Computed properties of CaSn2ZnO4 (Imm2)

CaSn2ZnO4 was derived from MgSn2ZnO4 (Imm2; itself made from SnO by substitution) by replacing Mg by Ca.

How was it computed?
VASP relaxed the cell in HSE06+D3, with PBE PAW potentials (O, Ca_sv, Zn, Sn_d), a 520 eV cutoff, Gaussian smearing of 0.02 eV, 25% exact exchange screened at 0.2 1/Å, and energies, forces and stresses corrected to twice the k-points along each axis by r2SCAN's change. A copy was also relaxed with r2SCAN+D3(BJ) (VASP) and the machine-learned potential SevenNet-l3i5+D3(BJ).

Computing times, on virtual CPUs of a shared Intel Xeon server
Method | k-points | One run
HSE06+D3 (VASP) | 3×3×3 | 5.7 min on 6 CPUs
r2SCAN+D3(BJ) (VASP) | 7×7×7 | 4.6 min on 8 CPUs
SevenNet-l3i5+D3(BJ) | n/a | under 1 s on 1 CPU
One run is the wall time to compute the 8-atom cell from scratch, at fixed geometry with those k-points, plus any analysis of its bands, orbitals and charges, which differs between methods. Semilocal runs correct the energies, forces and stresses of HSE06+D3 (VASP) for a coarse k-mesh, and a single run's time leaves them out.

A machine-learned potential finds that this structure, once disturbed, distorts and gains at least 51 meV per atom. HSE06+D3 (VASP): In tests on layered crystals, this functional mostly had a layer's own lattice within 1%, but put the layers 2 to 3% too far apart. The HSE06+D3 k-mesh is coarse, which can put its gap about 0.05 eV off.

What does the calculation predict?
Property | HSE06+D3 | r2SCAN+D3(BJ) | SevenNet-l3i5+D3(BJ)
Band gap (eV) | 2.22 | 1.69 | n/a
Formation energy (eV/atom) | n/a | −1.755 | −1.625
Volume per atom (Å³) | 16.90 | 16.40 | 17.03
Harmonic-mean electron mass (m_e) | n/a | 0.271 | n/a

In HSE06+D3 the gap is indirect; the valence edge is mainly Sn s and O p. Local-orbital vdW-DF-cx in the program SIESTA disagrees on the band gap, giving 1.12 eV.

What is known of its stability?
At 0 K, SevenNet-l3i5+D3(BJ) finds it unstable against strain.

Where are the atoms?
Orthorhombic, Imm2 (No. 44), with a = 5.491 Å, b = 5.605 Å, c = 8.785 Å
O 8e (0.256, 0.264, 0.239)
Ca 2a (0, 0, 0.353)
Zn 2b (1/2, 0, 0.203)
Sn 2a (0, 0, 0.863), 2b (0, 1/2, 0.124)